Computed properties of K4IBr2Cl (I4/mmm)

K4IBr2Cl was derived from CsCl (Pm-3m) by replacing 75% of the Cl by Br in an ordered pattern, then replacing Cs by K, then replacing 33.3% of the Br by I in an ordered pattern.

How was it computed?
Our DFT code relaxed the cell in PBEsol, with our DFT code's soft PAW datasets, plane waves to 420 eV, Gaussian smearing of 0.02 eV. That geometry also served for G0W0@PBE (VASP). A copy was also relaxed with the machine-learned potential PET-OMat-S.

Computing times, on virtual CPUs of a shared Intel Xeon (Granite Rapids) server
Method | k-points | One run
PBEsol (our DFT code) | 5×5×5 | 39 s on 1 CPU
r2SCAN (our DFT code) | 5×5×5 | 21 s on 1 CPU
PBE0 (VASP) | 3×3×3 | not given
G0W0@PBE (VASP) | 2×2×2 | not given
PET-OMat-S | n/a | under 1 s on 1 CPU
One run is the wall time to compute the 8-atom cell from scratch, at fixed geometry with those k-points, plus any analysis of its bands, orbitals and charges, which differs between methods.

A machine-learned potential finds that this structure, once disturbed, distorts and gains at least 80 meV per atom. The G0W0@PBE gap is rough, as its k-mesh is coarse. Spin-orbit coupling is left out of the properties listed below, though the crystal holds I. The formation energy's elemental references include the Br2 molecule and the I2 molecule.

Where are the atoms?
The crystal is tetragonal (I4/mmm). Its primitive cell in extended XYZ format, in Å:
8
Lattice="-3.9843 3.9737 3.9843 3.9843 -3.9737 3.9843 3.9843 3.9737 -3.9843" pbc="T T T"
I 1.992 1.987 1.992
Br -1.992 1.987 1.992
Br 1.992 1.987 -1.992
Cl 1.992 -1.987 1.992
K 0 0 0
K 3.984 0 0
K 0 0 3.984
K 0 3.974 0

What does the calculation predict?
Band gap (eV): PBEsol gives 3.82, G0W0@PBE gives 6.24
Formation energy (eV/atom): PBEsol gives −1.759, PET-OMat-S gives −1.765
Volume per atom (Å³): PBEsol gives 31.54, PET-OMat-S gives 34.16
Bulk modulus (GPa): PBEsol gives 18, PET-OMat-S gives 15

In PBEsol the gap is direct in this ordered cell; the valence edge is mainly I p and Br p.

What is known of its stability?
At 0 K, PBEsol finds it unstable, with imaginary vibration at the zone centre (down to 28i cm⁻¹).